Mg3NbIr4 (P4/mmm)

Mg3NbIr4 was derived from Mg3TaIr4 (P4/mmm) by replacing Ta by Nb.

Method
r2SCAN: meta-GGA DFT (our DFT code), gave the structure
PBEsol: plane-wave DFT (our DFT code), relaxed for itself

Computing times, on virtual CPUs of a shared AMD EPYC server
Method | k-points | One run
r2SCAN (our DFT code) | 9×9×6 | 59 s on 1 CPU
PBEsol (our DFT code) | 9×9×6 | 43 s on 1 CPU
LAK (VASP) | 9×9×6 | not given
HSE06 (our DFT code) | 7×7×5 | 63 s on 4 CPUs
RPA@r2SCAN (VASP) | n/a | not given
PBEsol+DMFT (w2dynamics) | 10×10×6 | not given
One run is the wall time to compute the 8-atom cell from scratch, at fixed geometry with those k-points, plus any analysis of its bands, orbitals and charges, which differs between methods. The RPA's time for a cell covers about twenty starts of its program, on the primitive cell and several k-meshes, which count as one run. DMFT's k-points and times are for primitive cells, which can have fewer atoms, and one run covers its bands and all the iterations of its loop.

The resistivity is only the part that phonons cause in a perfect, ordered crystal, by the Boltzmann equation with harmonic phonons and no thermal expansion. In tests, half of 74 compounds measured 1.1 to 2 times r2SCAN's value, or 1.2 to 2.1 times PBEsol's, in part from their defects. A quarter measured more, carbides often several times as much, and a few about a third less than was computed. Spin-orbit coupling is left out, and can matter with Ir: in tests with Ta, W, Re, Ir and Pt, leaving it out put the resistivity 4 to 36% low. The mean over directions is the inverse of the mean conductivity, and is near a polycrystal's value.

Properties
Property | Method and value
Formation energy (eV/atom) | r2SCAN gives −0.566, PBEsol gives −0.443
Volume per atom (Å³) | r2SCAN gives 15.02, PBEsol gives 14.87
Resistivity from phonons at 300 K (mean over directions), in μΩ cm | r2SCAN gives 4.99, PBEsol gives 5.15
Bulk modulus (GPa) | PBEsol gives 187

It has no band gap in r2SCAN. It has none in HSE06 either. Dynamical mean-field theory (PBEsol+DMFT in w2dynamics; U = 3 eV and J = 0.48 eV on Nb d) describes the paramagnet at 600 K. Such results depend on U and J. The paramagnet is a Fermi liquid. It has a mass enhancement of 1.0 and no large unscreened d moment.

Stability
At 0 K, r2SCAN finds no imaginary vibration in a supercell of 144 atoms. The RPA's numerical error is about 5 meV per atom in a crystal with a clear gap and 15 in one without, or at times three times that, so it doesn't resolve smaller differences. In RPA@r2SCAN (VASP), at the r2SCAN geometry, this crystal's formation energy from the elements is −0.512 eV/atom.

Structure
data_Mg3NbIr4
_symmetry_space_group_name_H-M 'P4/mmm'
_symmetry_Int_Tables_number 123
_cell_length_a 4.389
_cell_length_b 4.389
_cell_length_c 6.236
_cell_angle_alpha 90
_cell_angle_beta 90
_cell_angle_gamma 90
loop_
_atom_site_label
_atom_site_fract_x
_atom_site_fract_y
_atom_site_fract_z
Mg1 0 0 0
Mg2 0 0 0.5
Mg3 0.5 0.5 0
Nb1 0.5 0.5 0.5
Ir1 0 0.5 0.2526